Relaxed structures: SnGe11

One point defect at a time was put into SnGe11: Ge vacancy (site 1 of 6); Ge vacancy (site 4 of 6). The perfect cell has 24 atoms. Its lattice was held, and the atoms relaxed.

A neutral Ge vacancy (site 1 of 6) in SnGe11 (P-4m2), 24-atom cell, relaxed in r2SCAN:
23
Lattice="-4.0679 4.0679 0 -4.0679 -4.0679 0 4.0679 0 17.2649" pbc="T T T"
Ge -4.068 -2.034 1.317
Ge -4.068 2.034 1.317
Ge -4.084 0 2.759
Ge 0.016 0 2.759
Ge -6.102 0 4.186
Ge -2.034 0 4.171
Ge -2.034 -2.028 5.603
Ge -2.034 2.028 5.603
Ge -4.068 -2.034 7.014
Ge -4.068 2.034 7.014
Sn -4.078 0 8.648
Sn 0.011 0 8.648
Ge -2.034 0 10.274
Ge 2.034 0 10.295
Ge -2.034 -2.016 11.695
Ge -2.034 2.016 11.695
Ge 0 -2.034 13.142
Ge 0 2.034 13.142
Ge -4.125 0 14.564
Ge 0.057 0 14.564
Ge -2.034 0 15.861
Ge 2.034 -1.975 17.156
Ge 2.034 1.975 17.156

A neutral Ge vacancy (site 1 of 6) in SnGe11 (P-4m2), 24-atom cell, relaxed in PBEsol:
23
Lattice="-4.0692 4.0692 0 -4.0692 -4.0692 0 4.0692 0 17.249" pbc="T T T"
Ge -4.069 -2.035 1.26
Ge -4.069 2.035 1.26
Ge -4.107 0 2.71
Ge 0.038 0 2.71
Ge -2.035 0 4.11
Ge -6.104 0 4.173
Ge -2.035 -2.015 5.582
Ge -2.035 2.015 5.582
Ge -4.069 -2.035 7.005
Ge -4.069 2.035 7.005
Sn -4.1 0 8.658
Sn 0.03 0 8.658
Ge -2.035 0 10.267
Ge 2.035 0 10.348
Ge -2.035 -1.99 11.732
Ge -2.035 1.99 11.732
Ge 0 -2.035 13.186
Ge 0 2.035 13.186
Ge -4.204 0 14.637
Ge 0.135 0 14.637
Ge -2.035 0 15.842
Ge 2.035 -1.904 17.057
Ge 2.035 1.904 17.057

A neutral Ge vacancy (site 4 of 6) in SnGe11 (P-4m2), 24-atom cell, relaxed in r2SCAN:
23
Lattice="-4.0679 4.0679 0 -4.0679 -4.0679 0 4.0679 0 17.2649" pbc="T T T"
Ge -2.034 -2.02 0.047
Ge -2.034 2.02 0.047
Ge -4.068 -2.034 1.488
Ge -4.068 2.034 1.488
Ge -4.119 0 2.912
Ge 0.051 0 2.912
Ge -2.034 0 4.22
Ge -2.034 -2.094 5.511
Ge -2.034 2.094 5.511
Ge -4.068 -2.034 6.919
Ge -4.068 2.034 6.919
Sn -4.05 0 8.585
Sn -0.018 0 8.585
Ge -2.034 0 10.233
Ge 2.034 0 10.215
Ge -2.034 -2.042 11.634
Ge -2.034 2.042 11.634
Ge 0 -2.034 13.056
Ge 0 2.034 13.056
Ge -4.064 0 14.473
Ge -0.004 0 14.473
Ge -2.034 0 15.898
Ge 2.034 0 15.889

A neutral Ge vacancy (site 4 of 6) in SnGe11 (P-4m2), 24-atom cell, relaxed in PBEsol:
23
Lattice="-4.0692 4.0692 0 -4.0692 -4.0692 0 4.0692 0 17.249" pbc="T T T"
Ge -2.035 -2.001 0.091
Ge -2.035 2.001 0.091
Ge -4.069 -2.035 1.54
Ge -4.069 2.035 1.54
Ge -4.182 0 2.987
Ge 0.113 0 2.987
Ge -2.035 0 4.227
Ge -2.035 -2.178 5.419
Ge -2.035 2.178 5.419
Ge -4.069 -2.035 6.855
Ge -4.069 2.035 6.855
Sn -4.021 0 8.53
Sn -0.048 0 8.53
Ge 2.035 0 10.148
Ge -2.035 0 10.228
Ge -2.035 -2.059 11.608
Ge -2.035 2.059 11.608
Ge 0 -2.035 13.047
Ge 0 2.035 13.047
Ge -4.053 0 14.476
Ge -0.016 0 14.476
Ge -2.035 0 15.937
Ge 2.035 0 15.884
